Relaxed structures: TiHf2C2N

One point defect at a time was put into TiHf2C2N: C vacancy (next to 3 Hf and 3 Ti); C-on-N antisite; Ti vacancy. The perfect cell has 24 atoms. Its lattice was held, and the atoms relaxed.

TiHf2C2N (P3m1), relaxed in r2SCAN:
{"group": "P3m1", "cell": {"a": 3.195, "c": 7.801}, "sites": [["C", "1a", 0, 0, 0.1615], ["C", "1c", "2/3", "1/3", 0.5145], ["Hf", "1b", "1/3", "2/3", 0.3392], ["Hf", "1c", "2/3", "1/3", 0.9963], ["N", "1b", "1/3", "2/3", 0.8267], ["Ti", "1a", 0, 0, 0.6617]]}

TiHf2C2N (P3m1), relaxed in r2SCAN+SOC:
{"group": "P3m1", "cell": {"a": 3.193, "c": 7.798}, "sites": [["C", "1a", 0, 0, 0.1615], ["C", "1c", "2/3", "1/3", 0.5144], ["Hf", "1b", "1/3", "2/3", 0.3392], ["Hf", "1c", "2/3", "1/3", 0.9964], ["N", "1b", "1/3", "2/3", 0.8268], ["Ti", "1a", 0, 0, 0.6617]]}

A neutral C vacancy (next to 3 Hf and 3 Ti) in TiHf2C2N (P3m1), 24-atom cell, relaxed in r2SCAN:
{"group": "P3m1", "cell": {"a": 6.39, "c": 7.801}, "sites": [["C", "1c", "2/3", "1/3", 0.8338], ["C", "3d", 0.1659, 0.3319, 0.8375], ["C", "3d", 0.5006, 0.0012, 0.486], ["Hf", "1a", 0, 0, 0.0051], ["Hf", "1b", "1/3", "2/3", 0.6602], ["Hf", "3d", 0.3395, 0.1698, 0.6658], ["Hf", "3d", 0.5003, 0.0005, 0.0043], ["N", "1b", "1/3", "2/3", 0.1776], ["N", "3d", 0.3294, 0.1647, 0.176], ["Ti", "1c", "2/3", "1/3", 0.3427], ["Ti", "3d", 0.1764, 0.3528, 0.3289]]}

A neutral C vacancy (next to 3 Hf and 3 Ti) in TiHf2C2N (P3m1), 24-atom cell, relaxed in PBEsol:
{"group": "P3m1", "cell": {"a": 6.347, "c": 7.746}, "sites": [["C", "1a", 0, 0, 0.8331], ["C", "3d", 0.0015, 0.5008, 0.8367], ["C", "3d", 0.3324, 0.1662, 0.4858], ["Hf", "1b", "1/3", "2/3", 0.0059], ["Hf", "1c", "2/3", "1/3", 0.66], ["Hf", "3d", 0.1636, 0.3273, 0.6659], ["Hf", "3d", 0.3328, 0.1664, 0.0053], ["N", "1c", "2/3", "1/3", 0.1781], ["N", "3d", 0.1686, 0.3372, 0.1775], ["Ti", "1a", 0, 0, 0.3411], ["Ti", "3d", 0.5095, 0.019, 0.3277]]}

A neutral C vacancy (next to 3 Hf and 3 Ti) in TiHf2C2N (P3m1), 24-atom cell, relaxed in r2SCAN+SOC:
{"group": "P3m1", "cell": {"a": 6.386, "c": 7.798}, "sites": [["C", "1c", "2/3", "1/3", 0.8338], ["C", "3d", 0.1659, 0.3319, 0.8375], ["C", "3d", 0.5006, 0.0012, 0.4861], ["Hf", "1a", 0, 0, 0.005], ["Hf", "1b", "1/3", "2/3", 0.6602], ["Hf", "3d", 0.3395, 0.1697, 0.6658], ["Hf", "3d", 0.5003, 0.0005, 0.0043], ["N", "1b", "1/3", "2/3", 0.1776], ["N", "3d", 0.3294, 0.1647, 0.1759], ["Ti", "1c", "2/3", "1/3", 0.3427], ["Ti", "3d", 0.1763, 0.3527, 0.3289]]}

A neutral C-on-N antisite in TiHf2C2N (P3m1), 24-atom cell, relaxed in r2SCAN:
{"group": "P3m1", "cell": {"a": 6.39, "c": 7.801}, "sites": [["C", "1a", 0, 0, 0.1776], ["C", "1b", "1/3", "2/3", 0.8364], ["C", "1c", "2/3", "1/3", 0.4867], ["C", "3d", 0.1672, 0.3344, 0.4865], ["C", "3d", 0.3343, 0.1671, 0.8371], ["Hf", "1a", 0, 0, 0.661], ["Hf", "1c", "2/3", "1/3", 0.0035], ["Hf", "3d", 0.1666, 0.3331, 0.0052], ["Hf", "3d", 0.5001, 0.0001, 0.661], ["N", "3d", 0.0001, 0.5, 0.1735], ["Ti", "1b", "1/3", "2/3", 0.3383], ["Ti", "3d", 0.3313, 0.1656, 0.3356]]}

A neutral C-on-N antisite in TiHf2C2N (P3m1), 24-atom cell, relaxed in PBEsol:
{"group": "P3m1", "cell": {"a": 6.347, "c": 7.746}, "sites": [["C", "1a", 0, 0, 0.1784], ["C", "1b", "1/3", "2/3", 0.836], ["C", "1c", "2/3", "1/3", 0.4862], ["C", "3d", 0.1671, 0.3343, 0.4861], ["C", "3d", 0.3341, 0.1671, 0.8367], ["Hf", "1a", 0, 0, 0.6607], ["Hf", "1c", "2/3", "1/3", 0.0043], ["Hf", "3d", 0.1667, 0.3333, 0.0057], ["Hf", "3d", 0.5, 0.0001, 0.6608], ["N", "3d", 0.5, 0, 0.1748], ["Ti", "1b", "1/3", "2/3", 0.3373], ["Ti", "3d", 0.332, 0.166, 0.3349]]}

A neutral C-on-N antisite in TiHf2C2N (P3m1), 24-atom cell, relaxed in r2SCAN+SOC:
{"group": "P3m1", "cell": {"a": 6.386, "c": 7.798}, "sites": [["C", "1a", 0, 0, 0.1774], ["C", "1b", "1/3", "2/3", 0.8364], ["C", "1c", "2/3", "1/3", 0.4868], ["C", "3d", 0.1672, 0.3344, 0.4867], ["C", "3d", 0.3343, 0.1671, 0.8371], ["Hf", "1a", 0, 0, 0.6611], ["Hf", "1c", "2/3", "1/3", 0.0034], ["Hf", "3d", 0.1666, 0.3331, 0.0051], ["Hf", "3d", 0.5001, 0.0001, 0.661], ["N", "3d", 0.0001, 0.5001, 0.1734], ["Ti", "1b", "1/3", "2/3", 0.3383], ["Ti", "3d", 0.3312, 0.1656, 0.3356]]}

A neutral Ti vacancy in TiHf2C2N (P3m1), 24-atom cell, relaxed in r2SCAN:
{"group": "P3m1", "cell": {"a": 6.39, "c": 7.801}, "sites": [["C", "1a", 0, 0, 0.8369], ["C", "1b", "1/3", "2/3", 0.4856], ["C", "3d", 0.348, 0.174, 0.4886], ["C", "3d", 0.5012, 0.0025, 0.8356], ["Hf", "1b", "1/3", "2/3", 0.0046], ["Hf", "1c", "2/3", "1/3", 0.6705], ["Hf", "3d", 0.1651, 0.3302, 0.6566], ["Hf", "3d", 0.3265, 0.1633, 0.0139], ["N", "1c", "2/3", "1/3", 0.1785], ["N", "3d", 0.1741, 0.3482, 0.1615], ["Ti", "3d", 0.5033, 0.0066, 0.3394]]}

A neutral Ti vacancy in TiHf2C2N (P3m1), 24-atom cell, relaxed in PBEsol:
{"group": "P3m1", "cell": {"a": 6.347, "c": 7.746}, "sites": [["C", "1a", 0, 0, 0.8371], ["C", "1b", "1/3", "2/3", 0.4853], ["C", "3d", 0.3466, 0.1733, 0.488], ["C", "3d", 0.5012, 0.0023, 0.8357], ["Hf", "1b", "1/3", "2/3", 0.0039], ["Hf", "1c", "2/3", "1/3", 0.6686], ["Hf", "3d", 0.1652, 0.3303, 0.6566], ["Hf", "3d", 0.3274, 0.1637, 0.0141], ["N", "1c", "2/3", "1/3", 0.1787], ["N", "3d", 0.1742, 0.3484, 0.1651], ["Ti", "3d", 0.5019, 0.0039, 0.3368]]}

A neutral Ti vacancy in TiHf2C2N (P3m1), 24-atom cell, relaxed in r2SCAN+SOC:
{"group": "P3m1", "cell": {"a": 6.386, "c": 7.798}, "sites": [["C", "1a", 0, 0, 0.8369], ["C", "1b", "1/3", "2/3", 0.4858], ["C", "3d", 0.348, 0.174, 0.4888], ["C", "3d", 0.5012, 0.0025, 0.8356], ["Hf", "1b", "1/3", "2/3", 0.0043], ["Hf", "1c", "2/3", "1/3", 0.6705], ["Hf", "3d", 0.1651, 0.3302, 0.6567], ["Hf", "3d", 0.3265, 0.1633, 0.0139], ["N", "1c", "2/3", "1/3", 0.1784], ["N", "3d", 0.1741, 0.3483, 0.1615], ["Ti", "3d", 0.5032, 0.0065, 0.3393]]}
